MoNb4N5 (Immm)

MoNb4N5 was modelled from ZrNb4N5 (Immm; itself made from NbN by substitution) by replacing Zr by Mo.

Method
The geometry is from PBEsol (VASP, 520 eV cutoff) under symmetry constraints. Values from the machine-learned potential PET-MAD-S 1.6 follow a separate relaxation.

Computing times, on virtual CPUs of a shared server
Method | k-points | One run
PBEsol (VASP) | 10×10×10 | 3.7 min on 8 CPUs
PET-MAD-S 1.6 | n/a | under 1 s on 1 CPU
One run is the wall time to compute the 10-atom cell from scratch, at fixed geometry with those k-points, plus any analysis of its bands, orbitals and charges, which differs between methods.

A machine-learned potential finds that this structure, once disturbed, distorts and gains at least 71 meV per atom. The density of states is a broadened average over interpolated bands, and can be 20% or more from the value at the Fermi level itself.

Structure
The crystal is orthorhombic (Immm). Its primitive cell in fractional coordinates:
a, b, c = 3.042, 4.351, 8.289 Å; α, β, γ = 105.22°, 100.57°, 90°
N 0.1929 0.1929 0.3857
N 0 0 0
N 0.8071 0.8071 0.6143
N 0.6028 0.6028 0.2056
N 0.3972 0.3972 0.7944
Mo 0 0.5 0
Nb 0.7923 0.2923 0.5845
Nb 0.5945 0.0945 0.1889
Nb 0.4055 0.9055 0.8111
Nb 0.2077 0.7077 0.4155

Properties
Property | Method and value
Formation energy (eV/atom) | PBEsol gives −1.030, PET-MAD-S 1.6 gives −0.956
Volume per atom (Å³) | PBEsol gives 10.39, PET-MAD-S 1.6 gives 10.72
Density of states at E_F (states/eV per atom) | PBEsol gives 0.46

It has no band gap in PBEsol, and the states at the Fermi level are mainly Nb d and Mo d.

Stability
At 0 K, PET-MAD-S 1.6 finds it unstable, with imaginary vibration at the zone centre (down to 282i cm⁻¹).